Relaxed structures: HfTi2Cr

In HfTi2Cr, every Cr atom was replaced by Fe, Mo or Re. Each began in the structure of HfTi2Cr, and the atoms and the lattice relaxed within its symmetry.

HfTi2Cr (Immm), relaxed in r2SCAN (our DFT code):
{"group": "Immm", "cell": {"a": 3.139, "b": 4.653, "c": 9.235}, "sites": [["Cr", "2b", 0, 0.5, 0.5], ["Hf", "2d", 0, 0.5, 0], ["Ti", "4i", 0, 0, 0.2126]]}

HfTi2Cr (Immm), relaxed in PBEsol (our DFT code):
{"group": "Immm", "cell": {"a": 3.11, "b": 4.609, "c": 9.102}, "sites": [["Cr", "2c", 0, 0, 0.5], ["Hf", "2a", 0, 0, 0], ["Ti", "4j", 0, 0.5, 0.2142]]}

HfTi2Cr (Immm), relaxed in MS0 (VASP):
{"group": "Immm", "cell": {"a": 3.132, "b": 4.605, "c": 9.263}, "sites": [["Cr", "2c", 0, 0, 0.5], ["Hf", "2a", 0, 0, 0], ["Ti", "4j", 0, 0.5, 0.2132]]}

HfTi2Cr (Immm), relaxed in HSE06 (our DFT code):
{"group": "Immm", "cell": {"a": 3.126, "b": 4.68, "c": 9.261}, "sites": [["Cr", "2b", 0, 0.5, 0.5], ["Hf", "2d", 0, 0.5, 0], ["Ti", "4i", 0, 0, 0.2098]]}

HfTi2Fe (Immm), relaxed in PBEsol (our DFT code):
{"group": "Immm", "cell": {"a": 3.046, "b": 4.494, "c": 9.145}, "sites": [["Fe", "2b", 0, 0.5, 0.5], ["Hf", "2d", 0, 0.5, 0], ["Ti", "4i", 0, 0, 0.2194]]}

HfTi2Fe (Immm), relaxed in MS0 (VASP):
{"group": "Immm", "cell": {"a": 3.051, "b": 4.518, "c": 9.304}, "sites": [["Fe", "2b", 0, 0.5, 0.5], ["Hf", "2d", 0, 0.5, 0], ["Ti", "4i", 0, 0, 0.2188]]}

HfTi2Fe (Immm), relaxed in HSE06 (our DFT code):
{"group": "Immm", "cell": {"a": 3.063, "b": 4.531, "c": 9.327}, "sites": [["Fe", "2c", 0, 0, 0.5], ["Hf", "2a", 0, 0, 0], ["Ti", "4j", 0, 0.5, 0.2163]]}

HfTi2Mo (Immm), relaxed in PBEsol (our DFT code):
{"group": "Immm", "cell": {"a": 3.212, "b": 4.678, "c": 9.233}, "sites": [["Hf", "2d", 0, 0.5, 0], ["Mo", "2b", 0, 0.5, 0.5], ["Ti", "4i", 0, 0, 0.2221]]}

HfTi2Mo (Immm), relaxed in MS0 (VASP):
{"group": "Immm", "cell": {"a": 3.235, "b": 4.68, "c": 9.369}, "sites": [["Hf", "2a", 0, 0, 0], ["Mo", "2c", 0, 0, 0.5], ["Ti", "4j", 0, 0.5, 0.221]]}

HfTi2Mo (Immm), relaxed in HSE06 (our DFT code):
{"group": "Immm", "cell": {"a": 3.246, "b": 4.71, "c": 9.4}, "sites": [["Hf", "2a", 0, 0, 0], ["Mo", "2c", 0, 0, 0.5], ["Ti", "4j", 0, 0.5, 0.2171]]}

HfTi2Re (Immm), relaxed in PBEsol (our DFT code):
{"group": "Immm", "cell": {"a": 3.185, "b": 4.619, "c": 9.264}, "sites": [["Hf", "2a", 0, 0, 0], ["Re", "2c", 0, 0, 0.5], ["Ti", "4j", 0, 0.5, 0.2219]]}

HfTi2Re (Immm), relaxed in MS0 (VASP):
{"group": "Immm", "cell": {"a": 3.19, "b": 4.627, "c": 9.381}, "sites": [["Hf", "2d", 0, 0.5, 0], ["Re", "2b", 0, 0.5, 0.5], ["Ti", "4i", 0, 0, 0.2197]]}

HfTi2Re (Immm), relaxed in HSE06 (our DFT code):
{"group": "Immm", "cell": {"a": 3.223, "b": 4.649, "c": 9.417}, "sites": [["Hf", "2d", 0, 0.5, 0], ["Re", "2b", 0, 0.5, 0.5], ["Ti", "4i", 0, 0, 0.2171]]}

HfTi2Mo (Immm), held on the lattice of HfTi2Cr, relaxed in r2SCAN (our DFT code):
{"group": "Immm", "cell": {"a": 3.14, "b": 4.654, "c": 9.229}, "sites": [["Hf", "2a", 0, 0, 0], ["Mo", "2c", 0, 0, 0.5], ["Ti", "4j", 0, 0.5, 0.2222]]}

HfTi2Mo (Immm), held on the lattice of HfTi2Cr, relaxed in PBEsol (our DFT code):
{"group": "Immm", "cell": {"a": 3.11, "b": 4.609, "c": 9.102}, "sites": [["Hf", "2d", 0, 0.5, 0], ["Mo", "2b", 0, 0.5, 0.5], ["Ti", "4i", 0, 0, 0.2246]]}

HfTi2Mo (Immm), held on the lattice of HfTi2Cr, relaxed in MS0 (VASP):
{"group": "Immm", "cell": {"a": 3.131, "b": 4.605, "c": 9.264}, "sites": [["Hf", "2a", 0, 0, 0], ["Mo", "2c", 0, 0, 0.5], ["Ti", "4j", 0, 0.5, 0.2235]]}

HfTi2Mo (Immm), held on the lattice of HfTi2Cr, relaxed in HSE06 (our DFT code):
{"group": "Immm", "cell": {"a": 3.124, "b": 4.678, "c": 9.268}, "sites": [["Hf", "2d", 0, 0.5, 0], ["Mo", "2b", 0, 0.5, 0.5], ["Ti", "4i", 0, 0, 0.2189]]}
